Crystal record: Mn4ZnGaC2 (P-6m2)

The starting structure is a calculated one from the Open Quantum Materials Database.

Structure relaxed by PBEsol in a DFT program. Also run on that structure: the hybrid HSE06. Relaxed separately: the machine-learned potential PET-OMat-S and r2SCAN.

Computing times, on virtual CPUs of a shared AMD EPYC server
Method | k-points | One run
PBEsol | 15×15×3 | 69 s on 1 CPU
r2SCAN | 15×15×3 | 70 s on 1 CPU
HSE06 | 14×14×3 | 58 s on 12 CPUs
PET-OMat-S | n/a | under 1 s on 1 CPU
PBEsol+DMFT (w2dynamics) | 14×14×4 | not given
One run is the wall time to compute the 8-atom cell from scratch, at fixed geometry with those k-points, plus any analysis of its bands, orbitals and charges, which differs between methods. DMFT's k-points and times are for primitive cells, which can have fewer atoms, and one run covers its bands and all the iterations of its loop.

The formation energy's elemental references include diamond-cubic C and antiferromagnetic fcc Mn. HSE06 tends to make a metal's bands too wide and its moments too large, so a GGA is often nearer to measurement. The density of states is a broadened average over interpolated bands, and can be 20% or more from the value at the Fermi level itself. Bulk Mn4ZnGaC2 was computed with parallel spins. At its relaxed geometry under PBEsol, the lower of two antiparallel starts ends about 25 meV per magnetic atom higher, and no other order was tried.

The crystal is hexagonal (P-6m2). Its primitive cell in extended XYZ format, in Å:
8
Lattice="2.84 0 0 -1.42 2.4595 0 0 0 12.2389" pbc="T T T"
C 1.42 0.82 3.07
C 1.42 0.82 9.169
Mn 0 0 4.12
Mn 0 0 8.119
Mn 0 1.64 2.065
Mn 0 1.64 10.174
Zn 0 0 0
Ga 0 1.64 6.119

Property | Method and value
Formation energy (eV/atom) | PBEsol gives −0.162, PET-OMat-S gives −0.153
Spin moment per atom (μB) | PBEsol gives 0.90, HSE06 gives 1.31, r2SCAN gives 1.21
Volume per atom (Å³) | PBEsol gives 10.69, PET-OMat-S gives 11.16
Bulk modulus (GPa) | PBEsol gives 181, PET-OMat-S gives 154
Density of states at E_F (states/eV per atom) | PBEsol gives 0.57, HSE06 gives 0.21, r2SCAN gives 0.35
Shear modulus (GPa) | PBEsol gives 98, PET-OMat-S gives 86
Debye temperature from elasticity (K) | PBEsol gives 548, PET-OMat-S gives 517

It has no band gap in PBEsol, and the states at the Fermi level are mainly Mn d. It has none in HSE06 either. Dynamical mean-field theory (PBEsol+DMFT in w2dynamics; U = 6 eV and J = 0.76 eV on Mn d) describes the paramagnet at 600 K. Such results depend on U and J. The paramagnet is a metal whose quasiparticles are damped, so its mass enhancement is rough. It has a mass enhancement of 3.1 and unscreened d moments of up to 1.4 μB.

At 0 K, PBEsol finds no imaginary vibration at the zone centre.